Relaxed structures: SnGeSi14

One point defect at a time was put into SnGeSi14: Si vacancy (site 13 of 14); Cu interstitial. The perfect cell has 48 atoms. Its lattice was held, and the atoms relaxed.

SnGeSi14 (Cm), relaxed in r2SCAN:
{"group": "Cm", "cell": {"a": 6.764, "b": 3.906, "c": 25.66, "beta": 95.03}, "sites": [["Ge", "2a", 0.4704, 0, 0.4111], ["Si", "2a", 0.0623, 0.5, 0.6869], ["Si", "2a", 0.0653, 0, 0.1959], ["Si", "2a", 0.0931, 0.5, 0.7792], ["Si", "2a", 0.0958, 0, 0.2874], ["Si", "2a", 0.1844, 0.5, 0.0533], ["Si", "2a", 0.1882, 0, 0.5647], ["Si", "2a", 0.219, 0, 0.657], ["Si", "2a", 0.3104, 0, 0.9313], ["Si", "2a", 0.3143, 0.5, 0.4428], ["Si", "2a", 0.3412, 0, 0.0236], ["Si", "2a", 0.3449, 0.5, 0.5348], ["Si", "2a", 0.4364, 0.5, 0.8091], ["Si", "2a", 0.439, 0, 0.317], ["Si", "2a", 0.4671, 0.5, 0.9014], ["Sn", "2a", 0.2182, 0.5, 0.1547]]}

SnGeSi14 (Cm), relaxed in PBEsol:
{"group": "Cm", "cell": {"a": 6.746, "b": 3.894, "c": 25.626, "beta": 95.01}, "sites": [["Ge", "2a", 0.4706, 0, 0.4117], ["Si", "2a", 0.0623, 0.5, 0.6871], ["Si", "2a", 0.0654, 0, 0.1962], ["Si", "2a", 0.0932, 0.5, 0.7793], ["Si", "2a", 0.0959, 0, 0.2878], ["Si", "2a", 0.1841, 0.5, 0.0522], ["Si", "2a", 0.1883, 0, 0.5653], ["Si", "2a", 0.2192, 0, 0.6575], ["Si", "2a", 0.3101, 0, 0.9305], ["Si", "2a", 0.3145, 0.5, 0.4435], ["Si", "2a", 0.341, 0, 0.0227], ["Si", "2a", 0.3451, 0.5, 0.5355], ["Si", "2a", 0.4362, 0.5, 0.8088], ["Si", "2a", 0.4392, 0, 0.3175], ["Si", "2a", 0.4671, 0.5, 0.901], ["Sn", "2a", 0.2179, 0.5, 0.1535]]}

A neutral Si vacancy (site 13 of 14) in SnGeSi14 (Cm), 48-atom cell, relaxed in r2SCAN:
47
Lattice="5.8579 3.3821 -0.0006 5.8582 -3.3825 -0.0003 -1.9508 -1.1263 -25.5614" pbc="T T T"
Si -0.005 -0.003 -24.321
Si 3.903 -0.001 -23.889
Si 7.809 -0.002 -23.889
Si 5.856 -1.188 -23.245
Si 1.899 -1.099 -23.244
Si 3.954 2.283 -23.241
Si 5.857 -1.165 -20.857
Si 1.92 -1.11 -20.857
Si 3.936 2.272 -20.855
Si 3.89 -2.247 -20.071
Si 1.966 1.135 -20.07
Si 5.858 1.11 -20.071
Si 3.897 -2.25 -17.688
Si 1.961 1.132 -17.687
Si 5.858 1.118 -17.688
Si -0.001 0 -16.916
Si 3.906 0 -16.894
Si 7.811 0 -16.894
Si 0 0 -14.527
Si 3.907 0 -14.514
Si 7.811 0.001 -14.514
Si 1.952 -1.125 -13.732
Si 5.86 -1.13 -13.732
Si 3.907 2.255 -13.732
Si 1.953 -1.124 -11.356
Si 5.861 -1.129 -11.356
Si 3.907 2.255 -11.356
Ge 3.906 -2.254 -10.528
Ge 1.955 1.129 -10.516
Ge 5.86 1.127 -10.528
Si 3.907 -2.253 -8.1
Si 1.956 1.129 -8.08
Si 5.86 1.128 -8.1
Si -0.005 -0.003 -7.311
Si 3.915 -0.003 -7.309
Si 7.813 0.01 -7.309
Si -0.003 -0.001 -4.949
Si 3.916 -0.003 -4.947
Si 7.814 0.011 -4.947
Sn 1.956 -1.093 -3.798
Sn 5.89 -1.142 -3.798
Sn 3.882 2.241 -3.802
Si 5.998 -1.204 -1.185
Si 1.957 -0.968 -1.185
Si 3.77 2.177 -1.193
Si 3.909 -2.255 -0.657
Si 5.86 1.13 -0.658

A neutral Si vacancy (site 13 of 14) in SnGeSi14 (Cm), 48-atom cell, relaxed in PBEsol:
47
Lattice="5.842 3.3729 -0.0012 5.8418 -3.3725 -0.0006 -1.9433 -1.122 -25.528" pbc="T T T"
Si 0.002 0.001 -24.62
Si 3.897 0.002 -23.847
Si 7.792 0.002 -23.848
Si 5.845 -1.237 -23.272
Si 1.851 -1.065 -23.271
Si 3.997 2.308 -23.271
Si 5.845 -1.174 -20.88
Si 1.906 -1.097 -20.88
Si 3.942 2.276 -20.88
Si 3.876 -2.234 -20.083
Si 1.972 1.138 -20.082
Si 5.845 1.101 -20.084
Si 3.885 -2.24 -17.695
Si 1.962 1.133 -17.693
Si 5.844 1.112 -17.696
Si 0.002 0.001 -16.924
Si 3.898 0.001 -16.889
Si 7.792 0.003 -16.89
Si 0.001 0.001 -14.527
Si 3.898 0.001 -14.506
Si 7.791 0.003 -14.506
Si 1.947 -1.119 -13.718
Si 5.846 -1.127 -13.719
Si 3.898 2.25 -13.719
Si 1.947 -1.119 -11.338
Si 5.846 -1.127 -11.338
Si 3.896 2.249 -11.338
Ge 3.895 -2.247 -10.5
Ge 1.95 1.126 -10.479
Ge 5.844 1.124 -10.501
Si 3.895 -2.247 -8.066
Si 5.843 1.124 -8.067
Si 1.95 1.126 -8.032
Si -0.01 -0.006 -7.264
Si 3.907 -0.006 -7.262
Si 7.791 0.014 -7.263
Si -0.015 -0.009 -4.896
Si 3.913 -0.009 -4.895
Si 7.79 0.021 -4.895
Sn 1.948 -1.076 -3.714
Sn 5.884 -1.147 -3.714
Sn 3.856 2.226 -3.715
Si 6.031 -1.232 -1.093
Si 1.948 -0.907 -1.092
Si 3.706 2.139 -1.094
Si 3.895 -2.248 -0.641
Si 5.842 1.125 -0.642

A neutral Cu interstitial in SnGeSi14 (Cm), 48-atom cell, relaxed in r2SCAN:
49
Lattice="5.8579 3.3821 -0.0006 5.8582 -3.3825 -0.0003 -1.9508 -1.1263 -25.5614" pbc="T T T"
Si 5.821 -3.358 -23.731
Si 3.868 0.024 -23.731
Si 7.774 0.025 -23.726
Si 1.916 -1.101 -22.978
Si 5.821 -1.103 -22.978
Si 9.728 -1.104 -22.979
Si 1.914 -1.104 -20.627
Si 5.82 -1.103 -20.627
Si 9.725 -1.104 -20.628
Si 3.867 -2.231 -19.876
Si 7.773 -2.231 -19.873
Si 5.82 1.151 -19.873
Si 3.868 -2.231 -17.525
Si 7.773 -2.231 -17.523
Si 5.82 1.152 -17.523
Si 5.819 -3.358 -16.768
Si 3.867 0.023 -16.768
Si 7.774 0.024 -16.769
Si 5.817 -3.358 -14.418
Si 3.866 0.021 -14.418
Si 7.774 0.024 -14.417
Si 1.911 -1.103 -13.662
Si 5.821 -1.103 -13.662
Si 9.724 -1.108 -13.663
Si 1.903 -1.098 -11.318
Si 5.829 -1.099 -11.318
Si 9.724 -1.116 -11.319
Ge 3.865 -2.232 -10.559
Ge 7.772 -2.232 -10.502
Ge 5.819 1.151 -10.502
Si 3.867 -2.231 -8.151
Si 7.772 -2.232 -8.104
Si 5.819 1.151 -8.104
Si 5.827 -3.363 -7.348
Si 3.867 0.032 -7.348
Si 7.764 0.019 -7.348
Cu 3.861 -2.234 -5.741
Si 5.846 -3.377 -4.99
Si 7.74 0.005 -4.99
Si 3.864 0.055 -4.99
Sn 1.921 -1.111 -3.849
Sn 5.807 -1.111 -3.85
Sn 9.722 -1.095 -3.85
Si 1.913 -1.103 -1.256
Si 5.82 -1.103 -1.256
Si 9.725 -1.105 -1.257
Si 3.867 -2.231 -0.518
Si 7.772 -2.231 -0.518
Si 5.82 1.151 -0.518

A neutral Cu interstitial in SnGeSi14 (Cm), 48-atom cell, relaxed in PBEsol:
49
Lattice="5.842 3.3729 -0.0012 5.8418 -3.3725 -0.0006 -1.9433 -1.122 -25.528" pbc="T T T"
Si 5.807 -3.347 -23.689
Si 3.86 0.026 -23.689
Si 7.755 0.026 -23.682
Si 1.912 -1.097 -22.943
Si 5.806 -1.099 -22.943
Si 9.702 -1.099 -22.944
Si 1.91 -1.099 -20.597
Si 5.806 -1.099 -20.597
Si 9.7 -1.1 -20.598
Si 3.857 -2.224 -19.853
Si 7.752 -2.224 -19.85
Si 5.805 1.149 -19.85
Si 3.859 -2.223 -17.507
Si 7.754 -2.223 -17.504
Si 5.806 1.15 -17.504
Si 5.805 -3.347 -16.755
Si 3.859 0.024 -16.755
Si 7.755 0.026 -16.756
Si 5.803 -3.346 -14.408
Si 3.858 0.022 -14.408
Si 7.755 0.026 -14.408
Si 1.908 -1.098 -13.656
Si 5.808 -1.098 -13.656
Si 9.7 -1.103 -13.658
Si 1.9 -1.092 -11.316
Si 5.817 -1.093 -11.316
Si 9.701 -1.112 -11.318
Ge 3.858 -2.224 -10.557
Ge 7.754 -2.223 -10.497
Ge 5.806 1.15 -10.497
Si 3.862 -2.221 -8.15
Si 7.757 -2.221 -8.102
Si 5.809 1.152 -8.102
Si 5.814 -3.348 -7.348
Si 3.862 0.033 -7.348
Si 7.751 0.024 -7.345
Cu 3.84 -2.234 -5.718
Si 5.835 -3.373 -4.995
Si 7.701 -0.005 -4.992
Si 3.851 0.064 -4.995
Sn 1.92 -1.115 -3.824
Sn 5.775 -1.117 -3.82
Sn 9.691 -1.083 -3.825
Si 1.907 -1.101 -1.236
Si 5.801 -1.101 -1.234
Si 9.696 -1.102 -1.238
Si 3.853 -2.226 -0.502
Si 7.748 -2.226 -0.505
Si 5.801 1.147 -0.505
